Relaxed structures: B2AlP2As

In B2AlP2As, every As atom was replaced by N or Sb. Each began in the structure of B2AlP2As, and the atoms and the lattice relaxed within its symmetry.

B2AlP2N (P3m1), unstable to distortion according to a learned potential, relaxed in PBE (VASP):
{"group": "P3m1", "cell": {"a": 3.158, "c": 8.234}, "sites": [["Al", "1b", "1/3", "2/3", 0.2868], ["B", "1a", 0, 0, 0.0034], ["B", "1c", "2/3", "1/3", 0.6875], ["N", "1b", "1/3", "2/3", 0.0578], ["P", "1a", 0, 0, 0.7663], ["P", "1c", "2/3", "1/3", 0.4483]]}

B2AlP2Sb (P3m1), held on the lattice of B2AlP2As, relaxed in PBE (VASP):
{"group": "P3m1", "cell": {"a": 3.484, "c": 8.768}, "sites": [["Al", "1b", "1/3", "2/3", 0.3496], ["B", "1a", 0, 0, 0.9609], ["B", "1c", "2/3", "1/3", 0.6796], ["P", "1a", 0, 0, 0.7451], ["P", "1c", "2/3", "1/3", 0.4593], ["Sb", "1b", "1/3", "2/3", 0.0554]]}
